Relaxed structures: Ga6Al2Se5S3

In Ga6Al2Se5S3, one S atom in 9 (site 2 of 3) was replaced by P or Te. All runs used one cell of 48 atoms, in which the atoms and the lattice relaxed.

P substituting for S (site 2 of 3) in Ga6Al2Se5S3 (P3m1), 1 in 9, spin-polarized, relaxed in r2SCAN+D3(BJ):
{"group": "P31m", "cell": {"a": 6.403, "c": 31.65}, "sites": [["Al", "1a", 0, 0, 0.969], ["Al", "2b", "1/3", "2/3", 0.969], ["Al", "3c", 0, 0.3358, 0.2106], ["Ga", "1a", 0, 0, 0.0477], ["Ga", "1a", 0, 0, 0.4571], ["Ga", "1a", 0, 0, 0.5337], ["Ga", "2b", "1/3", "2/3", 0.0477], ["Ga", "2b", "1/3", "2/3", 0.4565], ["Ga", "2b", "1/3", "2/3", 0.5333], ["Ga", "3c", 0, 0.3373, 0.2897], ["Ga", "3c", 0, 0.6667, 0.7127], ["Ga", "3c", 0, 0.6667, 0.7894], ["P", "1a", 0, 0, 0.3178], ["S", "1a", 0, 0, 0.1811], ["S", "2b", "1/3", "2/3", 0.1797], ["S", "2b", "1/3", "2/3", 0.3209], ["S", "3c", 0, 0.6667, 0.0801], ["Se", "1a", 0, 0, 0.6756], ["Se", "1a", 0, 0, 0.8269], ["Se", "2b", "1/3", "2/3", 0.6756], ["Se", "2b", "1/3", "2/3", 0.8269], ["Se", "3c", 0, 0.332, 0.4196], ["Se", "3c", 0, 0.3339, 0.5709], ["Se", "3c", 0, 0.6667, 0.9326]]}

P substituting for S (site 2 of 3) in Ga6Al2Se5S3 (P3m1), 1 in 9, spin-polarized, relaxed in rVV10 (doubtful):
{"group": "P31m", "cell": {"a": 6.537, "c": 31.5}, "sites": [["Al", "1a", 0, 0, 0.0308], ["Al", "2b", "1/3", "2/3", 0.0308], ["Al", "3c", 0, 0.6658, 0.7901], ["Ga", "1a", 0, 0, 0.4661], ["Ga", "1a", 0, 0, 0.5446], ["Ga", "1a", 0, 0, 0.9508], ["Ga", "2b", "1/3", "2/3", 0.4663], ["Ga", "2b", "1/3", "2/3", 0.545], ["Ga", "2b", "1/3", "2/3", 0.9508], ["Ga", "3c", 0, 0.3333, 0.21], ["Ga", "3c", 0, 0.3333, 0.2885], ["Ga", "3c", 0, 0.6734, 0.7098], ["P", "1a", 0, 0, 0.6769], ["S", "1a", 0, 0, 0.8206], ["S", "2b", "1/3", "2/3", 0.6798], ["S", "2b", "1/3", "2/3", 0.8209], ["S", "3c", 0, 0.3334, 0.9177], ["Se", "1a", 0, 0, 0.1714], ["Se", "1a", 0, 0, 0.3268], ["Se", "2b", "1/3", "2/3", 0.1714], ["Se", "2b", "1/3", "2/3", 0.3268], ["Se", "3c", 0, 0.3333, 0.0678], ["Se", "3c", 0, 0.6663, 0.4277], ["Se", "3c", 0, 0.6678, 0.5829]]}

Te substituting for S (site 2 of 3) in Ga6Al2Se5S3 (P3m1), 1 in 9, relaxed in r2SCAN+D3(BJ):
{"group": "P31m", "cell": {"a": 6.416, "c": 32.1}, "sites": [["Al", "1a", 0, 0, 0.0328], ["Al", "2b", "1/3", "2/3", 0.0327], ["Al", "3c", 0, 0.6609, 0.7943], ["Ga", "1a", 0, 0, 0.4623], ["Ga", "1a", 0, 0, 0.538], ["Ga", "1a", 0, 0, 0.9552], ["Ga", "2b", "1/3", "2/3", 0.4619], ["Ga", "2b", "1/3", "2/3", 0.5375], ["Ga", "2b", "1/3", "2/3", 0.9551], ["Ga", "3c", 0, 0.3333, 0.2854], ["Ga", "3c", 0, 0.3334, 0.2098], ["Ga", "3c", 0, 0.6459, 0.717], ["S", "1a", 0, 0, 0.8217], ["S", "2b", "1/3", "2/3", 0.6835], ["S", "2b", "1/3", "2/3", 0.8252], ["S", "3c", 0, 0.3331, 0.9232], ["Se", "1a", 0, 0, 0.173], ["Se", "1a", 0, 0, 0.322], ["Se", "2b", "1/3", "2/3", 0.173], ["Se", "2b", "1/3", "2/3", 0.322], ["Se", "3c", 0, 0.3334, 0.0685], ["Se", "3c", 0, 0.6653, 0.5743], ["Se", "3c", 0, 0.6672, 0.4252], ["Te", "1a", 0, 0, 0.6754]]}

Te substituting for S (site 2 of 3) in Ga6Al2Se5S3 (P3m1), 1 in 9, relaxed in rVV10:
{"group": "P31m", "cell": {"a": 6.55, "c": 32.024}, "sites": [["Al", "1a", 0, 0, 0.0329], ["Al", "2b", "1/3", "2/3", 0.0328], ["Al", "3c", 0, 0.6616, 0.7953], ["Ga", "1a", 0, 0, 0.4618], ["Ga", "1a", 0, 0, 0.5392], ["Ga", "1a", 0, 0, 0.9542], ["Ga", "2b", "1/3", "2/3", 0.4613], ["Ga", "2b", "1/3", "2/3", 0.5385], ["Ga", "2b", "1/3", "2/3", 0.9541], ["Ga", "3c", 0, 0.3333, 0.2863], ["Ga", "3c", 0, 0.3334, 0.2091], ["Ga", "3c", 0, 0.6473, 0.7168], ["S", "1a", 0, 0, 0.8229], ["S", "2b", "1/3", "2/3", 0.6828], ["S", "2b", "1/3", "2/3", 0.826], ["S", "3c", 0, 0.333, 0.9215], ["Se", "1a", 0, 0, 0.1712], ["Se", "1a", 0, 0, 0.3238], ["Se", "2b", "1/3", "2/3", 0.1712], ["Se", "2b", "1/3", "2/3", 0.3239], ["Se", "3c", 0, 0.3334, 0.0691], ["Se", "3c", 0, 0.6649, 0.5763], ["Se", "3c", 0, 0.6674, 0.4236], ["Te", "1a", 0, 0, 0.674]]}
